Relaxed structures: GeSiO4

Films of GeSiO4 with (010) faces were cut to different thicknesses. Each has the bulk's composition, and bare surfaces. Indices refer to the conventional cell of the ordered crystal (Cmmm). On the tetragonal axes of the simpler crystal in which Si and Ge aren't told apart, (010) is of the type {110}. The in-plane lattice was held at the bulk's, and all atoms relaxed.

The (010) surface of GeSiO4 (Cmmm), 6.1 Å film, relaxed in PBEsol (GPAW):
12
Lattice="6.0841 0 0 0 2.7947 0 0 0 18.356" pbc="T T F"
O 0 0 6.367
Si 0 1.397 7.33
O 1.857 1.397 7.484
O 4.227 1.397 7.484
Ge 3.042 0 7.879
O 0 0 8.676
O 3.042 0 9.68
Ge 0 0 10.477
O 1.185 1.397 10.872
O 4.899 1.397 10.872
Si 3.042 1.397 11.026
O 3.042 0 11.989

The (010) surface of GeSiO4 (Cmmm), 9.2 Å film, relaxed in PBEsol (GPAW):
18
Lattice="6.0841 0 0 0 2.7947 0 0 0 21.4263" pbc="T T F"
O 0 0 6.485
Si 0 1.397 7.475
O 1.863 1.397 7.468
O 4.221 1.397 7.468
Ge 3.042 0 7.752
O 0 0 8.79
O 3.042 0 9.576
Ge 0 0 10.713
O 1.271 1.397 10.713
Si 3.042 1.397 10.713
O 4.813 1.397 10.713
O 3.042 0 11.85
O 0 0 12.636
Ge 3.042 0 13.674
Si 0 1.397 13.951
O 1.863 1.397 13.959
O 4.221 1.397 13.959
O 0 0 14.942

The (010) surface of GeSiO4 (Cmmm), 12.3 Å film, relaxed in PBEsol (GPAW):
24
Lattice="6.0841 0 0 0 2.7947 0 0 0 24.4965" pbc="T T F"
O 0 0 6.422
Si 0 1.397 7.405
O 1.863 1.397 7.473
O 4.222 1.397 7.473
Ge 3.042 0 7.8
O 0 0 8.724
O 3.042 0 9.619
Ge 0 0 10.593
O 1.247 1.397 10.708
O 4.837 1.397 10.708
Si 3.042 1.397 10.811
O 3.042 0 11.907
O 0 0 12.59
Si 0 1.397 13.686
O 1.795 1.397 13.788
O 4.289 1.397 13.788
Ge 3.042 0 13.904
O 0 0 14.877
O 3.042 0 15.773
Ge 0 0 16.697
O 1.18 1.397 17.024
O 4.905 1.397 17.024
Si 3.042 1.397 17.092
O 3.042 0 18.075
